Relaxed structures: NbWS3Se

Sheets with different numbers of (100) layers were taken from layered NbWS3Se, stacked as in the bulk. Indices refer to the conventional cell of the ordered crystal (Cm). Each sheet stands free in vacuum, and its atoms and in-plane lattice relaxed.

NbWS3Se (Cm), relaxed in PBE+D3(BJ):
{"group": "Cm", "cell": {"a": 24.943, "b": 3.264, "c": 5.66, "beta": 102.68}, "sites": [["Nb", "2a", 0.1284, 0.5, 0.3013], ["Nb", "2a", 0.3716, 0, 0.6907], ["S", "2a", 0.065, 0.5, 0.9012], ["S", "2a", 0.1913, 0, 0.5341], ["S", "2a", 0.1916, 0.5, 0.0218], ["S", "2a", 0.3069, 0.5, 0.4656], ["S", "2a", 0.3101, 0, 0.9786], ["S", "2a", 0.4365, 0.5, 0.592], ["Se", "2a", 0.0569, 0, 0.4027], ["Se", "2a", 0.4415, 0, 0.1037], ["W", "2a", 0.1282, 0, 0.8004], ["W", "2a", 0.3719, 0.5, 0.2079]]}

NbWS3Se (Cm), relaxed in r2SCAN+D3(BJ):
{"group": "Cm", "cell": {"a": 25.455, "b": 3.287, "c": 5.702, "beta": 102.57}, "sites": [["Nb", "2a", 0.1286, 0.5, 0.3101], ["Nb", "2a", 0.3715, 0, 0.6985], ["S", "2a", 0.0656, 0, 0.4096], ["S", "2a", 0.188, 0.5, 0.0189], ["S", "2a", 0.1914, 0, 0.5331], ["S", "2a", 0.3102, 0, 0.9806], ["S", "2a", 0.3105, 0.5, 0.4676], ["S", "2a", 0.4328, 0, 0.0978], ["Se", "2a", 0.0609, 0.5, 0.8972], ["Se", "2a", 0.4408, 0.5, 0.5954], ["W", "2a", 0.1282, 0, 0.7907], ["W", "2a", 0.3716, 0.5, 0.2004]]}

A sheet of NbWS3Se (Cm), 1 layer, relaxed in PBE+D3(BJ):
6
Lattice="5.6852 0 0 0 3.2802 0 0 0 16.2763" pbc="T T F"
Se 4.771 1.64 6.493
S 1.972 0 6.633
W 3.802 0 8.193
Nb 1.053 1.64 8.205
S 4.763 1.64 9.694
S 1.979 0 9.775

A sheet of NbWS3Se (Cm), 1 layer, relaxed in r2SCAN+D3(BJ):
6
Lattice="5.7173 0 0 0 3.2976 0 0 0 16.2763" pbc="T T F"
Se 4.795 1.649 6.514
S 1.985 0 6.644
W 3.817 0 8.191
Nb 1.066 1.649 8.204
S 4.788 1.649 9.675
S 1.992 0 9.764

A sheet of NbWS3Se (Cm), 2 layers, relaxed in PBE+D3(BJ):
12
Lattice="5.6686 0 0 0 3.2706 0 0 0 22.3559" pbc="T T F"
Se 4.759 1.635 6.485
S 1.97 0 6.623
W 3.794 0 8.191
Nb 1.05 1.635 8.201
S 4.75 1.635 9.693
S 1.976 0 9.766
S 3.852 0 12.584
S 0.949 1.635 12.594
Nb 1.917 0 14.12
W 4.764 1.635 14.122
S 3.843 0 15.658
Se 0.954 1.635 15.873

A sheet of NbWS3Se (Cm), 2 layers, relaxed in r2SCAN+D3(BJ):
12
Lattice="5.7081 0 0 0 3.2908 0 0 0 22.3559" pbc="T T F"
Se 4.793 1.645 6.449
S 1.989 0 6.576
W 3.817 0 8.13
Nb 1.069 1.645 8.14
S 4.785 1.645 9.613
S 1.995 0 9.696
S 3.878 0 12.659
S 0.95 1.645 12.67
Nb 1.925 0 14.181
W 4.795 1.645 14.182
S 3.868 0 15.7
Se 0.955 1.645 15.913
